Crystal record: SrAuLiSi2 (I-4m2)

SrAuLiSi2 was built from SrAuCuSi2 (I-4m2) by replacing Cu by Li.

How was it computed?
We optimised the atoms and lattice with plane-wave r2SCAN in our DFT code, keeping the symmetry. For comparison we relaxed it with the hybrid HSE06 (our DFT code).

Computing times, on virtual CPUs of a shared AMD EPYC server
Method | k-points | One run
r2SCAN (our DFT code) | 10×10×10 | 53 s on 1 CPU
TM (VASP) | 10×10×10 | not given
r2SCAN+SOC (our DFT code) | 10×10×10 | 90 s on 1 CPU
HSE12s+SOC (our DFT code) | 8×8×8 | 2.3 min on 12 CPUs
HSE06 (our DFT code) | 8×8×8 | 46 s on 4 CPUs
One run is the wall time to compute the 5-atom cell from scratch, at fixed geometry with those k-points, plus any analysis of its bands, orbitals and charges, which differs between methods.

The plasma energy is the unscreened one, from the bands' slopes on the Fermi surface, which was sampled on a fine grid of its own, and not on the k-mesh. It is not the plasmon's energy, which is shifted by transitions between bands. Among metals that have been measured, Drude fits to optical data mostly come within 10% of such values for simple and noble metals. They are up to about 40% lower for transition metals and their compounds, and lower still for strongly correlated ones. The mean over directions is a root mean square. Spin-orbit coupling can matter with Au: in tests on metals with 5d elements, it lowered the plasma energy by 5% typically and 17% at most. The resistivity is only the part that phonons cause in a perfect, ordered crystal, by the Boltzmann equation with harmonic phonons and no thermal expansion. In tests, half of 74 compounds measured 1.1 to 2 times r2SCAN's value, or 1.2 to 2.1 times PBEsol's, in part from their defects. A quarter measured more, carbides often several times as much, and a few about a third less than was computed. Spin-orbit coupling is left out, and can matter with Au: in tests with Ta, W, Re, Ir and Pt, leaving it out put the resistivity 4 to 36% low. The mean over directions is the inverse of the mean conductivity, and is near a polycrystal's value. HSE06 tends to make a metal's bands too wide and its moments too large, so a GGA is often nearer to measurement.

Where are the atoms?
data_SrAuLiSi2
_symmetry_space_group_name_H-M 'I-4m2'
_symmetry_Int_Tables_number 119
_cell_length_a 4.31
_cell_length_b 4.31
_cell_length_c 10.457
_cell_angle_alpha 90
_cell_angle_beta 90
_cell_angle_gamma 90
loop_
_atom_site_label
_atom_site_fract_x
_atom_site_fract_y
_atom_site_fract_z
Si1 0 0 0.3883
Li1 0 0.5 0.25
Sr1 0 0 0
Au1 0.5 0 0.25

What is known of its stability?
At 0 K, r2SCAN finds no imaginary vibration in a supercell of 135 atoms.

What does the calculation predict?
Property | r2SCAN | HSE06
Formation energy (eV/atom) | −0.531 | −0.467
Volume per atom (Å³) | 19.43 | 19.41
Resistivity from phonons at 300 K (mean over directions), in μΩ cm | 17.3 | n/a
Drude plasma energy (mean over directions), in eV | 4.78 | n/a

It has no band gap in r2SCAN. It has none in HSE12s+SOC or HSE06 either.